Computed properties of InAl3Ga2Te3Se3 (Cm)

InAl3Ga2Te3Se3 was built from InGa5Te3Se3 (Cm; itself made from GaTe by substitution) by replacing 60% of the Ga by Al in an ordered pattern.

How was it computed?
VASP relaxed the cell in r2SCAN+D3(BJ), with PBE PAW potentials (Al, Ga_d, Se, In_d, Te), a 450 eV cutoff, Gaussian smearing of 0.02 eV. That geometry also served for the hybrid HSE06+D3(BJ) (VASP).

Computing times, on virtual CPUs of a shared Intel Xeon server
Method | k-points | One run
r2SCAN+D3(BJ) (VASP) | 6×6×2 | not given
r2SCAN+D3(BJ) (GPAW) | 6×6×2 | 17 min on 8 CPUs
MS1 (VASP) | 6×6×2 | not given
M08-SO (VASP) | 3×3×1 | not given
HSE06+D3(BJ) (VASP) | 3×3×1 | not given
One run is the wall time to compute the 12-atom cell from scratch, at fixed geometry with those k-points, plus any analysis of its bands, orbitals and charges, which differs between methods.

Spin-orbit coupling is left out of the properties listed below, though the crystal holds Te.

What does the calculation predict?
Band gap (eV): r2SCAN+D3(BJ) gives 1.60, HSE06+D3(BJ) gives 1.98
Formation energy (eV/atom): r2SCAN+D3(BJ) gives −0.564
Volume per atom (Å³): r2SCAN+D3(BJ) gives 29.07
Harmonic-mean electron mass (m_e): r2SCAN+D3(BJ) gives 0.279

In r2SCAN+D3(BJ) the gap is indirect; the valence edge is mainly Se p and Te p. M08-SO typically makes a semiconductor's gap 1.7 eV too wide. The hybrid M08-SO in the program VASP disagrees on the band gap, giving 3.81 eV. The machine-learned potential PET-OMAD-S+D3(BJ) disagrees on the volume per atom, giving 26.22 Å³.

What is known of its stability?
At 0 K, the machine-learned potential PET-OMAD-S+D3(BJ) finds no imaginary vibration in a supercell of 24 atoms. Its r2SCAN+D3(BJ) energy of mixing from InGa5Te3Se3 and InAl5Te3Se3 in the Cm structure is −6 meV/atom.

Where are the atoms?
data_InAl3Ga2Te3Se3
_symmetry_space_group_name_H-M 'Cm'
_symmetry_Int_Tables_number 8
_cell_length_a 17.294
_cell_length_b 3.975
_cell_length_c 10.535
_cell_angle_alpha 90
_cell_angle_beta 105.53
_cell_angle_gamma 90
loop_
_atom_site_label
_atom_site_fract_x
_atom_site_fract_y
_atom_site_fract_z
Ga1 0.1432 0 0.4113
Ga2 0.8547 0 0.5869
Al1 0.2494 0 0.2959
Al2 0.7468 0 0.7005
Al3 0.5796 0 0.1004
Se1 0.1607 0 0.0723
Se2 0.5547 0 0.3158
Se3 0.4446 0 0.6626
In1 0.4416 0 0.9144
Te1 0.8309 0 0.9472
Te2 0.1423 0 0.6627
Te3 0.8517 0 0.3298